Relaxed structures: MoRuN2

In MoRuN2, every Mo atom was replaced by Ta or W. Each began in the structure of MoRuN2, and the atoms and the lattice relaxed within its symmetry.

WRuN2 (P63/mmc), relaxed in PBEsol (VASP):
{"group": "P6_3/mmc", "cell": {"a": 2.862, "c": 11.144}, "sites": [["N", "4f", "1/3", "2/3", 0.1326], ["Ru", "2a", 0, 0, 0], ["W", "2b", 0, 0, 0.25]]}

TaRuN2 (P63/mmc), held on the lattice of MoRuN2, relaxed in PBEsol (VASP):
{"group": "P6_3/mmc", "cell": {"a": 2.85, "c": 11.06}, "sites": [["N", "4f", "1/3", "2/3", 0.1255], ["Ru", "2a", 0, 0, 0], ["Ta", "2b", 0, 0, 0.25]]}
